Relaxed structures: Pd5NiGeSi2

In Pd5NiGeSi2, every Ni atom was replaced by Co, Ir or Pt. Each began in the structure of Pd5NiGeSi2, and the atoms and the lattice relaxed within its symmetry.

Pd5NiGeSi2 (Amm2), relaxed in BLYP (VASP):
{"group": "Amm2", "cell": {"a": 3.665, "b": 11.661, "c": 6.465}, "sites": [["Ge", "2b", 0.5, 0, 0.9966], ["Ni", "2a", 0, 0, 0.7364], ["Pd", "2b", 0.5, 0, 0.4089], ["Pd", "4d", 0, 0.1402, 0.1417], ["Pd", "4e", 0.5, 0.1842, 0.7737], ["Si", "4d", 0, 0.1592, 0.5137]]}

Pd5CoGeSi2 (Amm2), relaxed in PBE (GPAW):
{"group": "Amm2", "cell": {"a": 3.652, "b": 11.269, "c": 6.268}, "sites": [["Co", "2a", 0, 0, 0.7384], ["Ge", "2b", 0.5, 0, 0.984], ["Pd", "2b", 0.5, 0, 0.4108], ["Pd", "4d", 0, 0.1345, 0.1361], ["Pd", "4e", 0.5, 0.1943, 0.7827], ["Si", "4d", 0, 0.1596, 0.5146]]}

Pd5CoGeSi2 (Amm2), relaxed in BLYP (VASP):
{"group": "Amm2", "cell": {"a": 3.766, "b": 11.561, "c": 6.343}, "sites": [["Co", "2a", 0, 0, 0.742], ["Ge", "2b", 0.5, 0, 0.9873], ["Pd", "2b", 0.5, 0, 0.4077], ["Pd", "4d", 0, 0.1391, 0.1417], ["Pd", "4e", 0.5, 0.1879, 0.7702], ["Si", "4d", 0, 0.1562, 0.5196]]}

Pd5IrGeSi2 (Amm2), relaxed in BLYP (VASP):
{"group": "Amm2", "cell": {"a": 3.875, "b": 11.111, "c": 6.743}, "sites": [["Ge", "2b", 0.5, 0, 0.0349], ["Ir", "2a", 0, 0, 0.2796], ["Pd", "2b", 0.5, 0, 0.6196], ["Pd", "4d", 0, 0.1362, 0.8741], ["Pd", "4e", 0.5, 0.229, 0.1505], ["Si", "4d", 0, 0.1587, 0.5084]]}

Pd5PtGeSi2 (Amm2), relaxed in BLYP (VASP):
{"group": "Amm2", "cell": {"a": 3.783, "b": 11.153, "c": 6.908}, "sites": [["Ge", "2b", 0.5, 0, 0.0168], ["Pd", "2b", 0.5, 0, 0.6145], ["Pd", "4d", 0, 0.1377, 0.8695], ["Pd", "4e", 0.5, 0.2191, 0.1573], ["Pt", "2a", 0, 0, 0.2871], ["Si", "4d", 0, 0.1622, 0.514]]}

Pd5PtGeSi2 (Amm2), held on the lattice of Pd5NiGeSi2, relaxed in PBE (GPAW):
{"group": "Amm2", "cell": {"a": 3.536, "b": 11.392, "c": 6.405}, "sites": [["Ge", "2b", 0.5, 0, 0.9981], ["Pd", "2b", 0.5, 0, 0.3919], ["Pd", "4d", 0, 0.136, 0.1361], ["Pd", "4e", 0.5, 0.201, 0.8049], ["Pt", "2a", 0, 0, 0.7241], ["Si", "4d", 0, 0.1677, 0.5019]]}

Pd5PtGeSi2 (Amm2), held on the lattice of Pd5NiGeSi2, relaxed in BLYP (VASP):
{"group": "Amm2", "cell": {"a": 3.665, "b": 11.665, "c": 6.465}, "sites": [["Ge", "2b", 0.5, 0, 0.9945], ["Pd", "2b", 0.5, 0, 0.3873], ["Pd", "4d", 0, 0.1378, 0.1384], ["Pd", "4e", 0.5, 0.2012, 0.8071], ["Pt", "2a", 0, 0, 0.7185], ["Si", "4d", 0, 0.1682, 0.5043]]}
